Cd3HgZnS5 (Cm)

This crystal was derived from Cd3HgZnTe5 (Cm; itself made from CdTe by substitution) by replacing Te by S.

PBEsol: plane-wave DFT, gave the structure
HSE06: hybrid DFT, at the PBEsol geometry
MACE-MPA-0: machine-learned potential, relaxed for itself

Computing times, on virtual CPUs of a shared Intel Xeon (Granite Rapids) server
Method | k-points | One run
PBEsol | 7×5×7 | 4.8 min on 1 CPU
r2SCAN | 7×5×7 | 2.5 min on 2 CPUs
HSE06 | 4×3×4 | 6.5 min on 2 CPUs
MACE-MPA-0 | n/a | 1.8 s on 1 CPU
One run is the wall time to compute the 10-atom cell from scratch, at fixed geometry with those k-points, plus any analysis of its bands, orbitals and charges, which differs between methods.

Spin-orbit coupling is left out of the properties listed below, though the crystal holds Hg. The formation energy's elemental references include the S8 molecule.

Property | Method and value
Band gap (eV) | PBEsol gives 0.71, HSE06 gives 1.84
Formation energy (eV/atom) | PBEsol gives −0.582, MACE-MPA-0 gives −0.567
Volume per atom (Å³) | PBEsol gives 23.61, MACE-MPA-0 gives 25.12
Bulk modulus (GPa) | PBEsol gives 64, MACE-MPA-0 gives 53
Harmonic-mean electron mass (m_e) | PBEsol gives 0.095
Harmonic-mean hole mass (m_e) | PBEsol gives 0.25

In PBEsol the gap is direct; the valence edge is mainly S p; the conduction edge is mainly Cd s and S s.

At 0 K, PBEsol finds no imaginary vibration at the zone centre.

data_Cd3HgZnS5
_symmetry_space_group_name_H-M 'Cm'
_symmetry_Int_Tables_number 8
_cell_length_a 21.117
_cell_length_b 4.042
_cell_length_c 5.748
_cell_angle_alpha 90
_cell_angle_beta 105.76
_cell_angle_gamma 90
loop_
_atom_site_label
_atom_site_fract_x
_atom_site_fract_y
_atom_site_fract_z
Zn1 0.8003 0 0.8017
Cd1 0.9967 0 0.9962
Cd2 0.395 0 0.3958
Cd3 0.2048 0 0.2072
S1 0.4985 0 0.7394
S2 0.8928 0 0.1323
S3 0.3 0 0.5854
S4 0.708 0 0.9491
S5 0.1004 0 0.3368
Hg1 0.6035 0 0.6063